Monoclinic Sn2HfGeSb4 from first principles

Sn2HfGeSb4 was derived from Sn2HfGeN4 (Cm; itself made from SnGeN2 by substitution) by replacing N by Sb.

We optimised the atoms and lattice with plane-wave PBE in VASP, keeping the symmetry. For comparison we relaxed it with r2SCAN (VASP).

Computing times, on virtual CPUs of a shared server
Method | k-points | One run
PBE (VASP) | 7×7×8 | 3.2 min on 12 CPUs
r2SCAN (VASP) | 7×7×8 | 3 min on 8 CPUs
One run is the wall time to compute the 8-atom cell from scratch, at fixed geometry with those k-points, plus any analysis of its bands, orbitals and charges, which differs between methods.

A machine-learned potential finds that this structure, once disturbed, distorts and gains at least 214 meV per atom. The density of states is a broadened average over interpolated bands, and can be 20% or more from the value at the Fermi level itself. The orbitals' densities at the program's own Fermi level add up to more than the PBE density of states. Two such values in three are over 10% too low, and some by half.

data_Sn2HfGeSb4
_symmetry_space_group_name_H-M 'Cm'
_symmetry_Int_Tables_number 8
_cell_length_a 12.074
_cell_length_b 8.02
_cell_length_c 7.199
_cell_angle_alpha 90
_cell_angle_beta 122.43
_cell_angle_gamma 90
loop_
_atom_site_label
_atom_site_fract_x
_atom_site_fract_y
_atom_site_fract_z
Sb1 0.3698 0 0.0163
Sb2 0.6386 0 0.7564
Sb3 0.2366 0.2319 0.424
Ge1 0.3913 0 0.4025
Sn1 0.8849 0 0.749
Sn2 0.1195 0 0.6007
Hf1 0.6228 0 0.1271

Method | Formation energy (eV/atom) | Volume per atom (Å³) | Density of states at E_F (states/eV per atom)
PBE | 0.221 | 36.78 | 0.16
r2SCAN | 0.213 | 35.84 | n/a

It has no band gap in PBE, and the states at the Fermi level are mainly Sb p and Hf d. The machine-learned potential MACE-MPA-0 has no result, as it relaxes the crystal to another structure.

In PBE it is unstable against its elements.